BeZn3S2Se2 (Amm2)

BeZn3S2Se2 was derived from MgZn3S2Se2 (Amm2; itself made from ZnS by substitution) by replacing Mg by Be.

r2SCAN: meta-GGA DFT (our DFT code), gave the structure
G0W0@r2SCAN: many-body GW (VASP), at the r2SCAN geometry

Computing times, on virtual CPUs of a shared AMD EPYC server
Method | k-points | One run
r2SCAN (our DFT code) | 6×4×4 | 55 s on 1 CPU
GLLB-SC (GPAW) | 6×4×4 | not given
MGGAC (VASP) | 6×4×4 | not given
HSE06 (our DFT code) | 4×2×2 | 48 s on 1 CPU
DD-RSH-CAM (VASP) | 4×2×2 | not given
G0W0@r2SCAN (VASP) | 4×2×2 | not given
evGW0@PBEsol (VASP) | 3×2×2 | not given
One run is the wall time to compute the 8-atom cell from scratch, at fixed geometry with those k-points, plus any analysis of its bands, orbitals and charges, which differs between methods. One run of DD-RSH-CAM (VASP) leaves out the run for its permittivity.

The G0W0@r2SCAN gap is rough, as its basis and k-mesh aren't fully converged. The formation energy's elemental references include the S8 molecule. For the thermal conductivity, force constants were fitted to randomly displaced supercells, with k-meshes of their own, for the phonons' Boltzmann equation with three-phonon, four-phonon and isotope scattering. The crystal is perfect, ordered and at its 0 K volume, and conduction and scattering by electrons are left out. With r2SCAN or PBEsol, half of about 90 measured crystals came within a fifth and nine in ten within a factor of 2, not counting the softest and most anharmonic, for which no value is given. A random alloy can conduct several times less than an ordered one, and tens of times less if its masses differ widely. A learned potential lacks long-range dipole forces, and is typically 10 to 25% from DFT.

The crystal is orthorhombic (Amm2). Its primitive cell in POSCAR format:
BeZn3S2Se2
1.0
3.8271 0 0
0 3.8107 5.4108
0 -3.8107 5.4108
Be S Zn Se
1 2 3 2
Direct
0 0.5067 0.5067
0 0.3831 0.8535
0 0.8535 0.3831
0 0.0081 0.0081
0.5 0.9943 0.4918
0.5 0.4918 0.9943
0.5 0.3867 0.3867
0.5 0.876 0.876

Property | r2SCAN | G0W0@r2SCAN
Band gap (eV) | 2.60 | 3.44
Formation energy (eV/atom) | −0.926 | n/a
Volume per atom (Å³) | 19.73 | n/a
Mean lattice thermal conductivity at 300 K (W/(m K)) | 13.6 | n/a

In r2SCAN the gap is direct; the valence edge is mainly Se p and S p. The self-consistent evGW0@PBEsol in the program VASP gives a band gap of 3.34 eV.

At 0 K, r2SCAN finds no imaginary vibration at the zone centre.